Relaxed structures: Sc8PdCu2

Films of Sc8PdCu2 with (110) faces were cut to different thicknesses. Each has the bulk's composition, and bare surfaces. Indices refer to the conventional cell of the ordered crystal (C2/m). The in-plane lattice was held at the bulk's, and all atoms relaxed.

Sc8PdCu2 (C2/m), relaxed in PBEsol:
{"group": "C2/m", "cell": {"a": 15.808, "b": 4.671, "c": 6.27, "beta": 109.01}, "sites": [["Cu", "4i", 0.1811, 0.5, 0.7065], ["Pd", "2a", 0, 0, 0], ["Sc", "4i", 0.0301, 0.5, 0.7813], ["Sc", "4i", 0.0948, 0, 0.4567], ["Sc", "4i", 0.1711, 0, 0.9762], ["Sc", "4i", 0.1958, 0.5, 0.3124]]}

The (110) surface of Sc8PdCu2 (C2/m), 4.5 Å film, relaxed in r2SCAN:
11
Lattice="6.3194 -0.0166 0 -2.616 7.926 0 0 0 17.1899" pbc="T T F"
Sc 1.85 5.362 6.877
Sc -1.102 3.446 7.116
Sc -1.527 7.299 7.115
Pd -0.004 1.409 8.595
Sc 2.073 2.821 8.598
Cu 3.771 5.197 8.597
Cu -0.075 5.532 8.592
Sc 1.623 7.907 8.592
Sc -1.097 3.446 10.075
Sc -1.521 7.299 10.074
Sc 1.846 5.366 10.313

The (110) surface of Sc8PdCu2 (C2/m), 4.5 Å film, relaxed in PBEsol:
11
Lattice="6.2701 0 0 -2.575 7.8291 0 0 0 17.1899" pbc="T T F"
Sc 1.848 5.307 6.905
Sc -1.097 3.39 7.128
Sc -1.481 7.225 7.127
Pd 0 1.393 8.595
Sc 2.086 2.79 8.597
Cu 3.759 5.167 8.596
Cu -0.064 5.449 8.594
Sc 1.609 7.826 8.593
Sc -1.094 3.391 10.063
Sc -1.478 7.226 10.062
Sc 1.847 5.309 10.285

The (110) surface of Sc8PdCu2 (C2/m), 8.9 Å film, relaxed in r2SCAN:
22
Lattice="6.3194 -0.0166 0 -2.616 7.926 0 0 0 21.648" pbc="T T F"
Sc 1.652 0.119 6.635
Sc 2.773 5.769 7.267
Sc -1.111 3.529 7.64
Cu 0.17 5.851 7.556
Sc 2.163 2.915 8.148
Pd 0.117 1.272 8.652
Sc 3.947 0.188 8.845
Sc -1.546 6.775 9.343
Cu 3.459 4.644 9.96
Sc 0.895 4.945 9.999
Sc 4.784 2.565 10.687
Sc 1.524 1.646 10.961
Sc 2.798 7.193 11.649
Cu 0.233 7.494 11.688
Sc -1.081 5.379 12.304
Sc 2.362 4.024 12.803
Pd -0.128 2.956 12.996
Sc 4.145 1.296 13.5
Sc 1.1 0.699 14.008
Cu 3.523 6.286 14.092
Sc 0.919 6.368 14.381
Sc 4.656 4.093 15.013

The (110) surface of Sc8PdCu2 (C2/m), 8.9 Å film, relaxed in PBEsol:
22
Lattice="6.2701 0 0 -2.575 7.8291 0 0 0 21.648" pbc="T T F"
Sc 1.575 0.126 6.678
Sc 2.778 5.727 7.361
Cu 0.176 5.792 7.595
Sc -1.085 3.494 7.687
Sc 2.167 2.873 8.176
Pd 0.104 1.261 8.689
Sc 3.882 0.205 8.858
Sc -1.501 6.71 9.384
Cu 3.451 4.607 9.96
Sc 0.908 4.874 10.021
Sc 4.738 2.53 10.683
Sc 1.532 1.65 10.965
Sc 2.787 7.135 11.627
Cu 0.244 7.402 11.688
Sc -1.074 5.299 12.264
Sc 2.388 3.975 12.79
Pd -0.104 2.919 12.959
Sc 4.103 1.307 13.471
Sc 1.085 0.686 13.961
Cu 3.519 6.217 14.053
Sc 0.917 6.283 14.287
Sc 4.695 4.054 14.97

The (110) surface of Sc8PdCu2 (C2/m), 13.4 Å film, relaxed in r2SCAN:
33
Lattice="6.3194 -0.0166 0 -2.616 7.926 0 0 0 26.1061" pbc="T T F"
Sc 1.621 0.121 6.622
Sc 2.787 5.781 7.186
Cu 0.167 5.886 7.505
Sc -1.12 3.551 7.648
Sc 2.17 2.932 8.094
Pd 0.149 1.265 8.642
Sc 3.951 0.207 8.752
Sc -1.58 6.744 9.379
Sc 0.883 4.984 9.889
Cu 3.475 4.576 9.974
Sc 4.904 2.519 10.673
Sc 1.652 1.629 10.902
Sc 2.722 7.222 11.641
Cu 0.187 7.373 11.658
Sc -1.072 5.27 12.339
Sc 2.342 4.186 12.577
Pd -0.007 2.819 13.053
Sc 3.963 1.435 13.529
Sc 1.058 0.367 13.767
Cu 3.502 6.174 14.448
Sc 0.966 6.325 14.465
Sc 4.653 3.992 15.204
Sc 1.4 3.102 15.434
Cu 2.83 1.045 16.132
Sc 5.422 0.637 16.217
Sc -1.051 6.82 16.727
Sc 2.354 5.414 17.354
Pd -0.164 4.373 17.464
Sc 4.135 2.689 18.012
Sc 1.105 2.086 18.459
Cu 3.522 7.661 18.601
Sc 0.902 7.766 18.92
Sc -1.636 5.517 19.485

The (110) surface of Sc8PdCu2 (C2/m), 13.4 Å film, relaxed in PBEsol:
33
Lattice="6.2701 0 0 -2.575 7.8291 0 0 0 26.1061" pbc="T T F"
Sc 1.528 0.129 6.692
Sc 2.783 5.719 7.348
Cu 0.15 5.82 7.573
Sc -1.08 3.497 7.694
Sc 2.191 2.866 8.167
Pd 0.12 1.262 8.71
Sc 3.885 0.206 8.834
Sc -1.523 6.691 9.441
Sc 0.882 4.883 9.938
Cu 3.455 4.57 9.997
Sc 4.813 2.505 10.703
Sc 1.609 1.646 10.95
Sc 2.723 7.134 11.64
Cu 0.208 7.309 11.668
Sc -1.03 5.216 12.349
Sc 2.361 4.149 12.604
Pd 0 2.787 13.053
Sc 3.909 1.425 13.502
Sc 1.03 0.357 13.757
Cu 3.487 6.094 14.438
Sc 0.972 6.268 14.466
Sc 4.662 3.927 15.156
Sc 1.457 3.068 15.403
Cu 2.815 1.004 16.11
Sc 5.389 0.69 16.168
Sc -1.052 6.712 16.665
Sc 2.385 5.367 17.272
Pd -0.12 4.311 17.396
Sc 4.079 2.707 17.939
Sc 1.08 2.076 18.412
Cu 3.545 7.582 18.533
Sc 0.912 7.684 18.759
Sc -1.528 5.444 19.414
